Relaxed structures: Ti2PdNiSi4

In Ti2PdNiSi4 at 3 GPa, every Ni atom was replaced by Co or Ru. Each began in the structure of Ti2PdNiSi4, and the atoms and the lattice relaxed at 3 GPa within its symmetry.

Ti2PdCoSi4 (Pm), at 3 GPa, relaxed in PBEsol:
{"group": "Pm", "cell": {"a": 4.688, "b": 3.689, "c": 6.196, "beta": 92.77}, "sites": [["Co", "1b", 0.393, 0.5, 0.6804], ["Pd", "1b", 0.1222, 0.5, 0.1837], ["Si", "1a", 0.1779, 0, 0.4827], ["Si", "1a", 0.3387, 0, 0.9233], ["Si", "1b", 0.6286, 0.5, 0.037], ["Si", "1b", 0.8543, 0.5, 0.55], ["Ti", "1a", 0.6391, 0, 0.3211], ["Ti", "1a", 0.8463, 0, 0.8219]]}

Ti2PdCoSi4 (Pm), at 3 GPa, relaxed in r2SCAN:
{"group": "Pm", "cell": {"a": 4.699, "b": 3.689, "c": 6.28, "beta": 92.67}, "sites": [["Co", "1b", 0.3953, 0.5, 0.6817], ["Pd", "1b", 0.1178, 0.5, 0.1837], ["Si", "1a", 0.1778, 0, 0.4829], ["Si", "1a", 0.3404, 0, 0.9228], ["Si", "1b", 0.6254, 0.5, 0.0362], ["Si", "1b", 0.857, 0.5, 0.5496], ["Ti", "1a", 0.6372, 0, 0.3216], ["Ti", "1a", 0.849, 0, 0.8214]]}

Ti2PdRuSi4 (Pm), at 3 GPa, relaxed in PBEsol:
{"group": "Pm", "cell": {"a": 4.704, "b": 3.739, "c": 6.29, "beta": 91.24}, "sites": [["Pd", "1b", 0.1187, 0.5, 0.1801], ["Ru", "1b", 0.3826, 0.5, 0.6843], ["Si", "1a", 0.1669, 0, 0.4677], ["Si", "1a", 0.3428, 0, 0.9413], ["Si", "1b", 0.6324, 0.5, 0.0402], ["Si", "1b", 0.8575, 0.5, 0.5475], ["Ti", "1a", 0.6432, 0, 0.3208], ["Ti", "1a", 0.8559, 0, 0.8182]]}

Ti2PdRuSi4 (Pm), at 3 GPa, relaxed in r2SCAN:
{"group": "Pm", "cell": {"a": 4.706, "b": 3.745, "c": 6.386, "beta": 91.52}, "sites": [["Pd", "1b", 0.1146, 0.5, 0.1808], ["Ru", "1b", 0.3874, 0.5, 0.6854], ["Si", "1a", 0.1663, 0, 0.4687], ["Si", "1a", 0.3441, 0, 0.94], ["Si", "1b", 0.6286, 0.5, 0.0396], ["Si", "1b", 0.8605, 0.5, 0.5472], ["Ti", "1a", 0.6408, 0, 0.3209], ["Ti", "1a", 0.8577, 0, 0.8173]]}
